MgHgZn4Te6 (Cm)

The starting structure is that of ZnTe (P6_3mc), with 1/6 of the Zn replaced by Hg and 1/6 of the Zn replaced by Mg in one ordered arrangement.

How was it computed?
The geometry is from r2SCAN (our DFT code, 500 eV cutoff) under symmetry constraints. Values from PBEsol (our DFT code), the machine-learned potential PET-MAD-S 1.6 and the hybrid HSE06 (our DFT code) follow a separate relaxation.

Computing times, on virtual CPUs of a shared AMD EPYC server
Method | k-points | One run
r2SCAN (our DFT code) | 6×6×3 | 2.4 min on 2 CPUs
r2SCAN (VASP) | 6×6×3 | not given
PBEsol (our DFT code) | 6×6×3 | 2.7 min on 1 CPU
r2SCAN+D3(BJ) (our DFT code) | 6×6×3 | 2.3 min on 4 CPUs
HSE06 (our DFT code) | 3×3×2 | 98 s on 2 CPUs
PET-MAD-S 1.6 | n/a | under 1 s on 1 CPU
One run is the wall time to compute the 12-atom cell from scratch, at fixed geometry with those k-points, plus any analysis of its bands, orbitals and charges, which differs between methods. Semilocal runs correct the energies, forces and stresses of HSE06 (our DFT code) for a coarse k-mesh, and a single run's time leaves them out.

What does the calculation predict?
Formation energy (eV/atom): r2SCAN gives −0.569, PBEsol gives −0.412, PET-MAD-S 1.6 gives −0.597, HSE06 gives −0.619
Bulk modulus (GPa): PBEsol gives 46, PET-MAD-S 1.6 gives 43
Shear modulus (GPa): PBEsol gives 19, PET-MAD-S 1.6 gives 19

What is known of its stability?
At 0 K, PBEsol finds no imaginary vibration at the zone centre.

Where are the atoms?
The crystal is monoclinic (Cm). Its primitive cell in extended XYZ format, in Å:
12
Lattice="0 -4.3983 0 -8.2077 2.1992 -0.0166 2.8695 0 -10.1358" pbc="T T T"
Mg 0.851 0 -6.23
Zn -5.529 0 -2.8
Zn -3.021 -2.199 -5.671
Zn -4.678 0 -9.043
Zn -1 -2.199 -9.554
Te -6.845 -2.199 -3.501
Te -3.253 0 -4.182
Te -0.682 -2.199 -6.922
Te -4.883 -2.199 -7.549
Te -5.193 0 -0.168
Te -1.44 -2.199 -0.512
Hg -1.177 0 -2.257

Mg has 4 Te at 2.77 to 2.80 Å; Zn has 4 Te at 2.65 to 2.67 Å; Hg has 4 Te at 2.82 to 2.83 Å.